Monoclinic NiTa2Se6 from first principles

NiTa2Se6 was modelled from MnNb2Se6 (C2/m) by replacing Mn by Ni, then replacing Nb by Ta.

Method
Structure relaxed by r2SCAN+rVV10 in our DFT code. Also run on that structure: LDA (VASP). Relaxed separately: rVV10 (our DFT code).

Computing times, on virtual CPUs of a shared AMD EPYC server
Method | k-points | One run
r2SCAN+rVV10 (our DFT code) | 10×10×10 | 2.3 min on 4 CPUs
r2SCAN+rVV10 (VASP) | 10×10×10 | not given
rVV10 (our DFT code) | 10×10×10 | 2 min on 2 CPUs
LDA (VASP) | 10×10×10 | not given
r2SCAN (our DFT code) | 10×10×10 | 2.3 min on 2 CPUs
HSE06 (our DFT code) | 10×10×10 | 2.3 min on 16 CPUs
HISS (our DFT code) | 10×10×10 | 2.1 min on 16 CPUs
One run is the wall time to compute the 9-atom cell from scratch, at fixed geometry with those k-points, plus any analysis of its bands, orbitals and charges, which differs between methods.

The properties listed below are for a state with no moment on Ni. The density of states is a broadened average over interpolated bands, and can be 20% or more from the value at the Fermi level itself.

Structure
The crystal is monoclinic (C2/m). Its primitive cell in fractional coordinates:
a, b, c = 3.391, 6.547, 9.428 Å; α, β, γ = 79.07°, 100.36°, 105.01°
Ni 0 0 0
Se 0.9965 0.2184 0.7746
Se 0.0035 0.7816 0.2254
Se 0.7924 0.7031 0.8817
Se 0.2076 0.2969 0.1183
Se 0.659 0.78 0.538
Se 0.341 0.22 0.462
Ta 0.6778 0.0687 0.2869
Ta 0.3222 0.9313 0.7131

Properties
Property | Method and value
Formation energy (eV/atom) | r2SCAN+rVV10 gives −0.755, rVV10 gives −0.593
Volume per atom (Å³) | r2SCAN+rVV10 gives 21.85, rVV10 gives 22.58
Density of states at E_F (states/eV per atom) | r2SCAN+rVV10 gives 0.16, rVV10 gives 0.20, LDA gives 0.23
Highest phonon at Γ (cm⁻¹) | rVV10 gives 283

It has no band gap in r2SCAN+rVV10, and the states at the Fermi level are mainly Ta d and Se p. It has none in HSE06 or HISS either.

Stability
At 0 K, rVV10 finds no imaginary vibration at the zone centre.